Relaxed structures: Sn7Ge6Si3

One point defect at a time was put into Sn7Ge6Si3: Ge-on-Si antisite (site 1 of 3); Sn-on-Si antisite (site 1 of 3); Ge vacancy (site 4 of 6). The perfect cell has 32 atoms. Its lattice was held, and the atoms relaxed.

Sn7Ge6Si3 (Pm), relaxed in PBEsol:
{"group": "Pm", "cell": {"a": 5.918, "b": 4.209, "c": 17.308, "beta": 90.03}, "sites": [["Ge", "1a", 0.2359, 0, 0.4818], ["Ge", "1a", 0.278, 0, 0.0204], ["Ge", "1a", 0.994, 0, 0.1277], ["Ge", "1b", 0.4911, 0.5, 0.2331], ["Ge", "1b", 0.7314, 0.5, 0.3508], ["Ge", "1b", 0.7355, 0.5, 0.9051], ["Si", "1a", 0.2639, 0, 0.2341], ["Si", "1b", 0.5032, 0.5, 0.0198], ["Si", "1b", 0.7622, 0.5, 0.1257], ["Sn", "1a", 0.0261, 0, 0.6148], ["Sn", "1a", 0.2317, 0, 0.7599], ["Sn", "1a", 0.9956, 0, 0.3536], ["Sn", "1a", 0.9984, 0, 0.9006], ["Sn", "1b", 0.4947, 0.5, 0.4808], ["Sn", "1b", 0.5281, 0.5, 0.7696], ["Sn", "1b", 0.7302, 0.5, 0.6224]]}

Sn7Ge6Si3 (Pm), relaxed in r2SCAN+rVV10:
{"group": "Pm", "cell": {"a": 5.922, "b": 4.228, "c": 17.205, "beta": 90.05}, "sites": [["Ge", "1a", 0.4906, 0, 0.2333], ["Ge", "1a", 0.7321, 0, 0.351], ["Ge", "1a", 0.7361, 0, 0.9048], ["Ge", "1b", 0.2365, 0.5, 0.482], ["Ge", "1b", 0.2783, 0.5, 0.0201], ["Ge", "1b", 0.9945, 0.5, 0.1277], ["Si", "1a", 0.502, 0, 0.0194], ["Si", "1a", 0.7629, 0, 0.1257], ["Si", "1b", 0.2649, 0.5, 0.2344], ["Sn", "1a", 0.493, 0, 0.4807], ["Sn", "1a", 0.5272, 0, 0.7692], ["Sn", "1a", 0.7321, 0, 0.622], ["Sn", "1b", 0.0254, 0.5, 0.6149], ["Sn", "1b", 0.2331, 0.5, 0.7602], ["Sn", "1b", 0.9944, 0.5, 0.3539], ["Sn", "1b", 0.997, 0.5, 0.9006]]}

A neutral Ge-on-Si antisite (site 1 of 3) in Sn7Ge6Si3 (Pm), 32-atom cell, relaxed in r2SCAN:
32
Lattice="-5.9509 4.2445 -0.0023 5.9509 4.2445 0.0023 -0.0065 -4.2445 -17.2671" pbc="T T T"
Ge -1.63 -2.162 -16.926
Ge -2.986 0 -16.939
Si 2.954 0 -16.931
Ge -1.63 2.162 -16.926
Si -4.55 0 -15.059
Si 1.413 0 -15.093
Ge 0.024 -2.131 -15.046
Ge 0.024 2.131 -15.046
Ge -2.928 0 -13.213
Ge 3.02 0 -13.229
Si -1.58 2.126 -13.208
Si 4.371 2.119 -13.206
Ge 1.581 0 -11.204
Ge 1.588 4.244 -11.182
Sn 0.027 -2.126 -11.146
Sn 0.027 2.126 -11.146
Sn -2.935 0 -8.952
Sn 3.013 0 -8.976
Ge -1.417 2.124 -8.941
Ge 4.534 2.12 -8.939
Sn -0.153 2.126 -6.651
Sn -0.153 6.363 -6.651
Sn 1.578 0 -6.553
Sn 1.587 4.245 -6.518
Sn -1.397 2.124 -4.151
Sn -1.397 6.365 -4.151
Sn -3.139 4.245 -4.028
Sn 2.815 4.244 -3.981
Sn 0.021 2.12 -1.736
Ge -4.391 4.245 -1.702
Sn 0.021 6.369 -1.736
Ge 1.568 4.244 -1.644

A neutral Ge-on-Si antisite (site 1 of 3) in Sn7Ge6Si3 (Pm), 32-atom cell, relaxed in PBEsol:
32
Lattice="-5.9184 4.209 -0.0018 5.9184 4.209 0.0018 -0.0051 -4.209 -17.3077" pbc="T T T"
Ge -1.619 -2.143 -16.955
Ge -2.971 0 -16.968
Si 2.939 0 -16.958
Ge -1.619 2.143 -16.955
Ge 0.033 -2.111 -15.081
Si -4.527 0 -15.09
Si 1.403 0 -15.127
Ge 0.033 2.111 -15.081
Ge -2.91 0 -13.251
Ge 3.007 0 -13.271
Si -1.571 -2.107 -13.248
Si -1.571 2.107 -13.248
Sn 0.021 -2.108 -11.185
Ge 1.579 0 -11.241
Sn 0.021 2.108 -11.185
Ge 1.585 4.209 -11.216
Sn -2.932 0 -8.972
Sn 2.985 0 -9.001
Ge -1.403 2.106 -8.971
Ge 4.515 2.103 -8.969
Sn -0.158 2.109 -6.672
Sn -0.158 6.309 -6.672
Sn 1.584 0 -6.564
Sn 1.595 4.209 -6.522
Sn -1.377 2.107 -4.164
Sn -1.377 6.311 -4.164
Sn -3.131 4.209 -4.029
Sn 2.793 4.209 -3.977
Sn 0.011 2.103 -1.735
Ge -4.363 4.209 -1.697
Sn 0.011 6.315 -1.735
Ge 1.566 4.209 -1.634

A neutral Ge-on-Si antisite (site 1 of 3) in Sn7Ge6Si3 (Pm), 32-atom cell, relaxed in r2SCAN+rVV10:
32
Lattice="-5.9219 4.2276 -0.0024 5.9219 4.2276 0.0024 -0.0068 -4.2276 -17.2048" pbc="T T T"
Ge -1.625 -2.153 -16.861
Ge -2.968 0 -16.872
Si 2.942 0 -16.866
Ge -1.625 2.153 -16.861
Ge 0.027 -2.122 -14.992
Si -4.533 0 -15.004
Si 1.4 0 -15.038
Ge 0.027 2.122 -14.992
Ge -2.911 0 -13.169
Ge 3.008 0 -13.185
Si -1.578 2.117 -13.164
Si 4.344 2.111 -13.161
Ge 1.574 0 -11.168
Sn 0.027 -2.117 -11.111
Sn 0.027 2.117 -11.111
Ge 1.581 4.228 -11.146
Sn -2.924 0 -8.922
Sn 2.996 0 -8.945
Ge -1.408 2.115 -8.913
Ge 4.514 2.112 -8.911
Sn -0.155 2.117 -6.629
Sn -0.155 6.338 -6.629
Sn 1.575 0 -6.527
Sn 1.584 4.228 -6.493
Sn -1.386 2.116 -4.136
Sn -1.386 6.34 -4.136
Sn -3.127 4.228 -4.008
Sn 2.799 4.228 -3.964
Sn 0.019 2.112 -1.726
Ge -4.368 4.228 -1.689
Sn 0.019 6.344 -1.726
Ge 1.562 4.228 -1.634

A neutral Sn-on-Si antisite (site 1 of 3) in Sn7Ge6Si3 (Pm), 32-atom cell, relaxed in r2SCAN:
32
Lattice="-5.9509 4.2445 -0.0023 5.9509 4.2445 0.0023 -0.0065 -4.2445 -17.2671" pbc="T T T"
Sn -2.962 0 -16.952
Ge -1.546 -2.256 -16.914
Si 2.968 0 -16.923
Ge -1.546 2.256 -16.914
Si 1.417 0 -15.081
Ge 0.032 -2.134 -14.993
Ge 0.032 2.134 -14.993
Si -4.604 0 -14.93
Ge -2.935 0 -13.152
Ge 3.024 0 -13.225
Si -1.6 2.117 -13.185
Si 4.351 2.128 -13.182
Ge 1.57 0 -11.22
Sn 0.022 -2.125 -11.137
Sn 0.022 2.125 -11.137
Ge 1.576 4.244 -11.137
Sn 3.013 0 -9.015
Sn -2.941 0 -8.923
Ge -1.426 2.123 -8.94
Ge 4.525 2.121 -8.938
Sn -0.159 2.132 -6.657
Sn -0.159 6.357 -6.657
Sn 1.556 0 -6.628
Sn 1.583 4.244 -6.498
Sn -1.408 2.13 -4.165
Sn -1.408 6.359 -4.165
Sn -3.144 4.245 -4.139
Sn 2.817 4.244 -3.972
Ge -4.417 4.244 -1.863
Sn 0.028 2.118 -1.767
Sn 0.028 6.371 -1.767
Ge 1.576 4.244 -1.636

A neutral Sn-on-Si antisite (site 1 of 3) in Sn7Ge6Si3 (Pm), 32-atom cell, relaxed in PBEsol:
32
Lattice="-5.9184 4.209 -0.0018 5.9184 4.209 0.0018 -0.0051 -4.209 -17.3077" pbc="T T T"
Sn -2.949 0 -16.983
Ge -1.533 -2.238 -16.944
Si 2.951 0 -16.948
Ge -1.533 2.238 -16.944
Si 1.408 0 -15.116
Ge 0.038 -2.113 -15.026
Si -4.577 0 -14.96
Ge 0.038 2.113 -15.026
Ge 3.01 0 -13.268
Ge -2.915 0 -13.186
Si -1.59 2.101 -13.223
Si 4.328 2.108 -13.222
Ge 1.563 0 -11.263
Sn 0.016 -2.11 -11.175
Sn 0.016 2.11 -11.175
Ge 1.576 4.209 -11.165
Sn 2.984 0 -9.047
Ge -1.413 2.107 -8.97
Ge 4.506 2.102 -8.968
Sn -2.934 0 -8.937
Sn -0.166 2.12 -6.678
Sn -0.166 6.298 -6.678
Sn 1.556 0 -6.649
Sn 1.595 4.209 -6.496
Sn -1.388 2.114 -4.179
Sn -3.139 4.209 -4.152
Sn -1.388 6.304 -4.179
Sn 2.796 4.209 -3.961
Ge -4.387 4.209 -1.864
Sn 0.018 2.101 -1.768
Sn 0.018 6.317 -1.768
Ge 1.571 4.209 -1.622

A neutral Sn-on-Si antisite (site 1 of 3) in Sn7Ge6Si3 (Pm), 32-atom cell, relaxed in r2SCAN+rVV10:
32
Lattice="-5.9219 4.2276 -0.0024 5.9219 4.2276 0.0024 -0.0068 -4.2276 -17.2048" pbc="T T T"
Ge -1.539 -2.246 -16.85
Sn -2.947 0 -16.888
Si 2.954 0 -16.859
Ge -1.539 2.246 -16.85
Si 1.406 0 -15.027
Ge 0.034 -2.122 -14.938
Si -4.585 0 -14.874
Ge 0.034 2.122 -14.938
Ge 3.011 0 -13.182
Ge -2.92 0 -13.104
Si -1.596 2.106 -13.139
Si 4.326 2.121 -13.136
Ge 1.563 0 -11.186
Sn 0.022 -2.116 -11.099
Sn 0.022 2.116 -11.099
Ge 1.568 4.228 -11.096
Sn 2.996 0 -8.987
Sn -2.928 0 -8.889
Ge -1.418 2.115 -8.911
Ge 4.504 2.113 -8.909
Sn 1.551 0 -6.608
Sn -0.161 2.125 -6.635
Sn -0.161 6.33 -6.635
Sn 1.581 4.228 -6.47
Sn -1.398 2.122 -4.151
Sn -1.398 6.333 -4.151
Sn -3.133 4.228 -4.126
Sn 2.802 4.228 -3.951
Ge -4.394 4.228 -1.855
Sn 0.026 2.111 -1.759
Sn 0.026 6.345 -1.759
Ge 1.569 4.228 -1.625

A neutral Ge vacancy (site 4 of 6) in Sn7Ge6Si3 (Pm), 32-atom cell, relaxed in r2SCAN:
31
Lattice="-5.9509 4.2445 -0.0023 5.9509 4.2445 0.0023 -0.0065 -4.2445 -17.2671" pbc="T T T"
Si 2.934 0 -16.852
Ge -1.648 -2.124 -16.819
Si -3.001 0 -16.825
Ge -1.648 2.124 -16.819
Si -4.547 0 -14.976
Si 1.403 0 -14.987
Ge 0.011 -2.126 -14.923
Ge 0.011 2.126 -14.923
Ge -2.948 0 -13.108
Ge 2.968 0 -13.077
Si -1.597 2.119 -13.069
Si 4.354 2.126 -13.066
Ge 1.551 0 -11.006
Sn -0.152 -2.033 -10.884
Sn -0.152 2.033 -10.884
Sn 1.602 4.244 -10.818
Sn 3.009 0 -8.761
Ge -1.44 2.091 -8.538
Ge 4.511 2.154 -8.536
Sn 2.815 4.244 -8.194
Sn 0.292 2.674 -6.526
Sn 0.292 5.815 -6.526
Sn 1.396 0 -6.383
Sn 2.553 4.244 -4.291
Sn -1.312 2.041 -4.165
Sn -1.312 6.448 -4.165
Sn -3.082 4.244 -3.923
Sn 0.024 2.145 -1.652
Ge 1.681 4.245 -1.679
Sn 0.024 6.344 -1.652
Ge -4.355 4.245 -1.565

A neutral Ge vacancy (site 4 of 6) in Sn7Ge6Si3 (Pm), 32-atom cell, relaxed in PBEsol:
31
Lattice="-5.9184 4.209 -0.0018 5.9184 4.209 0.0018 -0.0051 -4.209 -17.3077" pbc="T T T"
Ge -1.639 -2.111 -16.858
Si -2.98 0 -16.852
Si 2.91 0 -16.901
Ge -1.639 2.111 -16.858
Ge 0.014 -2.11 -14.961
Si -4.521 0 -15.006
Si 1.391 0 -15.033
Ge 0.014 2.11 -14.961
Ge -2.934 0 -13.131
Ge 2.949 0 -13.122
Si -1.587 2.105 -13.104
Si 4.331 2.104 -13.103
Ge 1.539 0 -11.042
Sn -0.162 -2.031 -10.912
Sn -0.162 2.031 -10.912
Sn 1.628 4.209 -10.807
Sn 2.991 0 -8.794
Ge -1.425 2.05 -8.549
Ge 4.494 2.159 -8.547
Sn 2.769 4.209 -8.141
Sn 0.294 2.665 -6.541
Sn 0.294 5.753 -6.541
Sn 1.422 0 -6.362
Sn 2.458 4.209 -4.361
Sn -1.296 1.955 -4.193
Sn -1.296 6.463 -4.193
Sn -3.012 4.209 -3.909
Sn 0.013 2.127 -1.666
Ge 1.683 4.209 -1.711
Sn 0.013 6.291 -1.666
Ge -4.314 4.209 -1.565

A neutral Ge vacancy (site 4 of 6) in Sn7Ge6Si3 (Pm), 32-atom cell, relaxed in r2SCAN+rVV10:
31
Lattice="-5.9219 4.2276 -0.0024 5.9219 4.2276 0.0024 -0.0068 -4.2276 -17.2048" pbc="T T T"
Ge -1.64 -2.117 -16.761
Si -2.985 0 -16.764
Si 2.918 0 -16.798
Ge -1.64 2.117 -16.761
Ge 0.011 -2.118 -14.87
Si -4.527 0 -14.919
Si 1.393 0 -14.936
Ge 0.011 2.118 -14.87
Ge -2.935 0 -13.055
Ge 2.953 0 -13.031
Si -1.59 2.111 -13.019
Si 4.332 2.116 -13.016
Ge 1.544 0 -10.966
Sn -0.152 -2.027 -10.839
Sn -0.152 2.027 -10.839
Sn 1.604 4.228 -10.763
Sn 2.996 0 -8.728
Ge -1.43 2.076 -8.499
Ge 4.491 2.152 -8.497
Sn 2.791 4.228 -8.134
Sn 0.3 2.669 -6.501
Sn 0.3 5.786 -6.501
Sn 1.389 0 -6.354
Sn 2.516 4.228 -4.298
Sn -1.307 2.017 -4.163
Sn -1.307 6.438 -4.163
Sn -3.056 4.228 -3.908
Sn 0.019 2.135 -1.655
Ge 1.673 4.228 -1.686
Sn 0.019 6.32 -1.655
Ge -4.331 4.228 -1.562
